Relaxed structures: HCoO2

Films of HCoO2 with (10-10) faces were cut to different thicknesses. Each has the bulk's composition, and bare surfaces. The in-plane lattice was held at the bulk's, and all atoms relaxed.

HCoO2 (R-3m), relaxed in r2SCAN:
{"group": "R-3m", "cell": {"a": 2.848, "c": 12.919}, "sites": [["Co", "3a", 0, 0, 0], ["H", "3b", 0, 0, 0.5], ["O", "6c", 0, 0, 0.4072]]}

HCoO2 (R-3m), relaxed in PBEsol:
{"group": "R-3m", "cell": {"a": 2.847, "c": 12.866}, "sites": [["Co", "3a", 0, 0, 0], ["H", "3b", 0, 0, 0.5], ["O", "6c", 0, 0, 0.4064]]}

HCoO2 (R-3m), relaxed in r2SCAN+rVV10:
{"group": "R-3m", "cell": {"a": 2.839, "c": 12.91}, "sites": [["Co", "3a", 0, 0, 0], ["H", "3b", 0, 0, 0.5], ["O", "6c", 0, 0, 0.4073]]}

The (10-10) surface of HCoO2 (R-3m), 4.1 Å film, relaxed in r2SCAN:
20
Lattice="12.9187 0 0 0 2.8475 0 0 0 16.288" pbc="T T F"
O 3.841 0 6.376
H 11.318 1.424 6.45
O 9.583 1.424 6.535
O 12.304 1.424 6.476
H 1.007 0 6.655
Co 8.628 0 7.076
Co 3.949 1.424 7.293
O 1.166 0 7.616
O 7.592 1.424 7.766
Co 0 1.424 8.144
H 6.459 1.424 8.144
O 5.327 1.424 8.522
O 11.752 0 8.672
Co 8.97 1.424 8.995
Co 4.291 0 9.212
H 11.912 0 9.633
O 0.615 1.424 9.812
H 1.6 1.424 9.838
O 3.336 1.424 9.753
O 9.077 0 9.912

The (10-10) surface of HCoO2 (R-3m), 4.1 Å film, relaxed in PBEsol:
20
Lattice="12.8665 0 0 0 2.8475 0 0 0 16.288" pbc="T T F"
O 3.779 0 6.283
H 11.195 1.424 6.501
O 12.204 1.424 6.496
H 0.864 0 6.606
O 9.568 1.424 6.62
Co 8.618 0 7.16
Co 3.922 1.424 7.196
O 1.124 0 7.563
O 7.586 1.424 7.814
Co 0 1.424 8.144
H 6.433 1.424 8.144
O 5.28 1.424 8.474
O 11.743 0 8.725
Co 4.249 0 9.128
Co 8.945 1.424 9.092
H 12.003 0 9.681
O 3.299 1.424 9.668
O 0.662 1.424 9.792
H 1.672 1.424 9.787
O 9.087 0 10.005

The (10-10) surface of HCoO2 (R-3m), 4.1 Å film, relaxed in r2SCAN+rVV10:
20
Lattice="12.9096 0 0 0 2.8389 0 0 0 16.288" pbc="T T F"
O 3.812 0 6.409
H 11.323 1.419 6.444
O 9.591 1.419 6.55
O 12.309 1.419 6.471
H 1.023 0 6.664
Co 8.615 0 7.06
Co 3.926 1.419 7.332
O 1.173 0 7.627
O 7.581 1.419 7.749
Co 0 1.419 8.144
H 6.455 1.419 8.144
O 5.328 1.419 8.539
O 11.737 0 8.661
Co 8.984 1.419 8.956
Co 4.294 0 9.228
H 11.887 0 9.624
O 3.319 1.419 9.738
O 0.6 1.419 9.817
H 1.586 1.419 9.844
O 9.098 0 9.879

The (10-10) surface of HCoO2 (R-3m), 4.9 Å film, relaxed in r2SCAN:
24
Lattice="12.9187 0 0 0 2.8475 0 0 0 17.11" pbc="T T F"
O 11.914 1.424 5.806
H 10.948 1.424 6.025
O 9.234 1.424 6.436
O 0.999 0 6.633
H 1.821 0 7.161
Co 8.543 0 7.297
Co 12.869 1.424 7.291
Co 4.308 1.424 7.475
O 3.413 0 7.953
O 11.935 0 8.15
O 7.646 1.424 8.269
H 10.565 0 8.545
H 6.66 1.424 8.565
O 9.579 0 8.841
O 5.29 1.424 8.96
O 0.894 1.424 9.157
Co 12.917 0 9.635
Co 4.356 0 9.819
Co 8.682 1.424 9.813
H 2.485 1.424 9.949
O 3.307 1.424 10.476
O 7.991 0 10.674
H 6.277 0 11.085
O 5.311 0 11.304

The (10-10) surface of HCoO2 (R-3m), 4.9 Å film, relaxed in PBEsol:
24
Lattice="12.8665 0 0 0 2.8475 0 0 0 17.11" pbc="T T F"
O 11.846 1.424 5.921
H 10.855 1.424 6.125
O 9.223 1.424 6.447
O 0.958 0 6.739
H 1.816 0 7.25
Co 8.531 0 7.286
Co 4.274 1.424 7.373
Co 12.792 1.424 7.407
O 3.392 0 7.876
O 7.619 1.424 8.177
O 11.881 0 8.256
H 6.599 1.424 8.469
H 10.557 0 8.641
O 9.536 0 8.933
O 5.275 1.424 8.854
O 0.897 1.424 9.234
Co 0.015 0 9.737
Co 4.363 0 9.703
Co 8.624 1.424 9.824
H 2.473 1.424 9.86
O 3.33 1.424 10.371
O 7.933 0 10.663
H 6.301 0 10.985
O 5.309 0 11.189

The (10-10) surface of HCoO2 (R-3m), 4.9 Å film, relaxed in r2SCAN+rVV10:
24
Lattice="12.9096 0 0 0 2.8389 0 0 0 17.11" pbc="T T F"
O 11.907 1.419 5.814
H 10.939 1.419 6.033
O 9.239 1.419 6.441
O 1.002 0 6.64
H 1.823 0 7.171
Co 8.541 0 7.299
Co 12.862 1.419 7.298
Co 4.301 1.419 7.473
O 3.404 0 7.959
O 11.926 0 8.155
O 7.64 1.419 8.266
H 10.56 0 8.547
H 6.652 1.419 8.563
O 9.572 0 8.844
O 5.287 1.419 8.955
O 0.899 1.419 9.151
Co 0.002 0 9.637
Co 4.351 0 9.812
Co 8.672 1.419 9.811
H 2.48 1.419 9.939
O 3.302 1.419 10.47
O 7.973 0 10.669
H 6.273 0 11.077
O 5.306 0 11.296

The (10-10) surface of HCoO2 (R-3m), 5.8 Å film, relaxed in r2SCAN:
28
Lattice="12.9187 0 0 0 2.8475 0 0 0 17.932" pbc="T T F"
O 11.632 1.424 6.131
H 10.678 1.424 6.443
O 0.733 0 6.694
Co 4.326 1.424 6.665
H 1.653 0 7.015
O 9.219 1.424 7.006
O 3.453 0 7.218
Co 12.721 1.424 7.511
Co 8.592 0 7.907
O 5.275 1.424 8.178
O 11.879 0 8.504
H 6.693 1.424 8.674
O 7.676 1.424 8.846
Co 4.306 0 8.966
H 10.766 0 8.966
O 0.937 1.424 9.086
H 1.92 1.424 9.258
O 9.652 0 9.428
O 3.337 1.424 9.754
Co 0.02 0 10.025
Co 8.81 1.424 10.421
O 5.16 0 10.714
H 6.96 0 10.916
O 12.312 1.424 10.926
O 7.879 0 11.238
Co 4.287 1.424 11.267
H 10.853 1.424 11.489
O 9.899 1.424 11.801

The (10-10) surface of HCoO2 (R-3m), 5.8 Å film, relaxed in PBEsol:
28
Lattice="12.8665 0 0 0 2.8475 0 0 0 17.932" pbc="T T F"
O 11.668 1.424 6.211
H 10.684 1.424 6.472
Co 4.326 1.424 6.661
O 0.781 0 6.825
O 9.178 1.424 6.884
H 1.732 0 7.111
O 3.457 0 7.189
Co 12.712 1.424 7.625
Co 8.581 0 7.776
O 5.254 1.424 8.198
H 6.634 1.424 8.53
O 11.856 0 8.56
O 7.657 1.424 8.701
Co 4.289 0 8.966
H 10.722 0 8.966
O 0.921 1.424 9.231
O 9.589 0 9.372
H 1.944 1.424 9.402
O 3.323 1.424 9.734
Co 12.864 0 10.156
Co 8.732 1.424 10.307
O 5.121 0 10.743
H 6.846 0 10.821
O 12.266 1.424 11.048
O 7.797 0 11.107
Co 4.252 1.424 11.271
H 10.76 1.424 11.46
O 9.776 1.424 11.721

The (10-10) surface of HCoO2 (R-3m), 5.8 Å film, relaxed in r2SCAN+rVV10:
28
Lattice="12.9096 0 0 0 2.8389 0 0 0 17.932" pbc="T T F"
O 11.62 1.419 6.129
H 10.667 1.419 6.446
O 0.733 0 6.688
Co 4.311 1.419 6.67
H 1.652 0 7.016
O 9.218 1.419 7.018
O 3.435 0 7.23
Co 12.711 1.419 7.506
Co 8.586 0 7.917
O 5.271 1.419 8.175
O 11.867 0 8.496
H 6.685 1.419 8.684
O 7.668 1.419 8.856
Co 4.303 0 8.966
H 10.758 0 8.966
O 0.938 1.419 9.076
H 1.922 1.419 9.248
O 9.649 0 9.436
O 3.336 1.419 9.757
Co 0.02 0 10.015
Co 8.805 1.419 10.426
O 5.171 0 10.702
H 6.955 0 10.916
O 12.298 1.419 10.914
O 7.873 0 11.243
Co 4.296 1.419 11.262
H 10.849 1.419 11.486
O 9.896 1.419 11.803

The (10-10) surface of HCoO2 (R-3m), 6.6 Å film, relaxed in r2SCAN:
32
Lattice="12.9187 0 0 0 2.8475 0 0 0 18.754" pbc="T T F"
Co 4.569 1.424 6.334
O 12.256 1.424 6.474
H 0.965 0 6.564
H 11.263 1.424 6.555
O 3.668 0 6.763
O 9.688 1.424 6.916
O 1.15 0 7.519
Co 8.874 0 7.66
O 5.386 1.424 7.915
Co 0.071 1.424 8.097
H 6.792 1.424 8.239
O 7.796 1.424 8.406
Co 4.342 0 8.635
O 12.011 0 8.9
H 11.005 0 9.022
O 9.556 0 9.374
O 3.362 1.424 9.38
H 1.914 1.424 9.732
O 0.908 1.424 9.854
Co 8.577 1.424 10.119
O 5.123 0 10.348
H 6.127 0 10.515
Co 12.848 0 10.657
O 7.533 0 10.839
Co 4.044 1.424 11.094
O 11.769 1.424 11.235
O 3.23 0 11.838
O 9.251 1.424 11.991
H 1.656 0 12.199
H 11.953 1.424 12.19
O 0.662 0 12.28
Co 8.35 0 12.42

The (10-10) surface of HCoO2 (R-3m), 6.6 Å film, relaxed in PBEsol:
32
Lattice="12.8665 0 0 0 2.8475 0 0 0 18.754" pbc="T T F"
Co 4.481 1.424 6.433
H 0.681 0 6.516
O 12.109 1.424 6.503
H 11.091 1.424 6.561
O 9.559 1.424 6.762
O 3.617 0 6.896
O 1.037 0 7.444
Co 8.806 0 7.537
O 5.342 1.424 8.009
Co 0.015 1.424 8.103
H 6.708 1.424 8.173
O 7.757 1.424 8.294
Co 4.321 0 8.732
O 11.946 0 8.948
H 10.899 0 9.065
O 9.507 0 9.276
O 3.359 1.424 9.478
H 1.968 1.424 9.689
O 0.921 1.424 9.806
Co 8.546 1.424 10.022
O 5.109 0 10.46
H 6.158 0 10.581
O 7.525 0 10.745
Co 12.851 0 10.651
Co 4.06 1.424 11.217
O 11.83 1.424 11.31
O 9.249 1.424 11.858
O 3.307 0 11.992
H 1.776 0 12.193
H 12.185 1.424 12.238
O 0.758 0 12.251
Co 8.385 0 12.321

The (10-10) surface of HCoO2 (R-3m), 6.6 Å film, relaxed in r2SCAN+rVV10:
32
Lattice="12.9096 0 0 0 2.8389 0 0 0 18.754" pbc="T T F"
Co 4.575 1.419 6.342
O 12.268 1.419 6.476
H 1 0 6.577
H 11.273 1.419 6.557
O 3.667 0 6.77
O 9.703 1.419 6.926
O 1.169 0 7.536
Co 8.879 0 7.662
O 5.387 1.419 7.925
Co 0.081 1.419 8.102
H 6.789 1.419 8.241
O 7.795 1.419 8.403
Co 4.337 0 8.638
O 12.004 0 8.895
H 10.996 0 9.018
O 9.556 0 9.377
O 3.354 1.419 9.377
H 1.914 1.419 9.736
O 0.906 1.419 9.859
Co 8.573 1.419 10.116
O 5.114 0 10.351
H 6.12 0 10.513
Co 12.829 0 10.652
O 7.523 0 10.829
Co 4.031 1.419 11.092
O 11.741 1.419 11.218
O 3.207 0 11.828
O 9.242 1.419 11.984
H 1.636 0 12.197
H 11.91 1.419 12.177
O 0.642 0 12.278
Co 8.335 0 12.412
